Relaxed structures: AgCuAl3

One point defect at a time was put into AgCuAl3: Al vacancy (12-fold site); Cu-on-Ag antisite. The perfect cell has 30 atoms. Its lattice was held, and the atoms relaxed.

A neutral Al vacancy (12-fold site) in AgCuAl3 (P3m1), 30-atom cell, relaxed in r2SCAN (VASP):
{"group": "P31m", "cell": {"a": 7.31, "c": 10.404}, "sites": [["Ag", "3c", 0, 0.6665, 0.5849], ["Ag", "3c", 0, 0.6809, 0.0803], ["Al", "1a", 0, 0, 0.4788], ["Al", "2b", "1/3", "2/3", 0.4787], ["Al", "2b", "1/3", "2/3", 0.9794], ["Al", "3c", 0, 0.336, 0.6897], ["Al", "3c", 0, 0.3406, 0.1812], ["Al", "3c", 0, 0.6694, 0.3266], ["Al", "3c", 0, 0.6739, 0.8317], ["Cu", "3c", 0, 0.3329, 0.9262], ["Cu", "3c", 0, 0.3342, 0.4208]]}

A neutral Al vacancy (12-fold site) in AgCuAl3 (P3m1), 30-atom cell, relaxed in PBEsol (VASP):
{"group": "P31m", "cell": {"a": 7.304, "c": 10.387}, "sites": [["Ag", "3c", 0, 0.6666, 0.584], ["Ag", "3c", 0, 0.6824, 0.0794], ["Al", "1a", 0, 0, 0.4802], ["Al", "2b", "1/3", "2/3", 0.4791], ["Al", "2b", "1/3", "2/3", 0.9801], ["Al", "3c", 0, 0.3372, 0.6895], ["Al", "3c", 0, 0.3411, 0.1811], ["Al", "3c", 0, 0.6697, 0.3259], ["Al", "3c", 0, 0.6758, 0.8313], ["Cu", "3c", 0, 0.3317, 0.9274], ["Cu", "3c", 0, 0.3342, 0.4217]]}

A neutral Cu-on-Ag antisite in AgCuAl3 (P3m1), 30-atom cell, relaxed in r2SCAN (VASP):
{"group": "P31m", "cell": {"a": 7.31, "c": 10.404}, "sites": [["Ag", "1a", 0, 0, 0.0865], ["Ag", "2b", "1/3", "2/3", 0.0859], ["Ag", "2b", "1/3", "2/3", 0.585], ["Al", "1a", 0, 0, 0.3358], ["Al", "1a", 0, 0, 0.8245], ["Al", "2b", "1/3", "2/3", 0.3304], ["Al", "2b", "1/3", "2/3", 0.8288], ["Al", "3c", 0, 0.323, 0.4898], ["Al", "3c", 0, 0.3338, 0.9794], ["Al", "3c", 0, 0.6667, 0.1838], ["Al", "3c", 0, 0.6807, 0.6789], ["Cu", "1a", 0, 0, 0.586], ["Cu", "3c", 0, 0.6631, 0.4206], ["Cu", "3c", 0, 0.6679, 0.9166]]}

A neutral Cu-on-Ag antisite in AgCuAl3 (P3m1), 30-atom cell, relaxed in PBEsol (VASP):
{"group": "P31m", "cell": {"a": 7.304, "c": 10.387}, "sites": [["Ag", "1a", 0, 0, 0.0858], ["Ag", "2b", "1/3", "2/3", 0.0844], ["Ag", "2b", "1/3", "2/3", 0.5836], ["Al", "1a", 0, 0, 0.3352], ["Al", "1a", 0, 0, 0.8243], ["Al", "2b", "1/3", "2/3", 0.3294], ["Al", "2b", "1/3", "2/3", 0.8278], ["Al", "3c", 0, 0.3231, 0.4899], ["Al", "3c", 0, 0.3335, 0.9798], ["Al", "3c", 0, 0.6667, 0.1839], ["Al", "3c", 0, 0.6799, 0.6796], ["Cu", "1a", 0, 0, 0.5854], ["Cu", "3c", 0, 0.6627, 0.4216], ["Cu", "3c", 0, 0.6676, 0.9182]]}
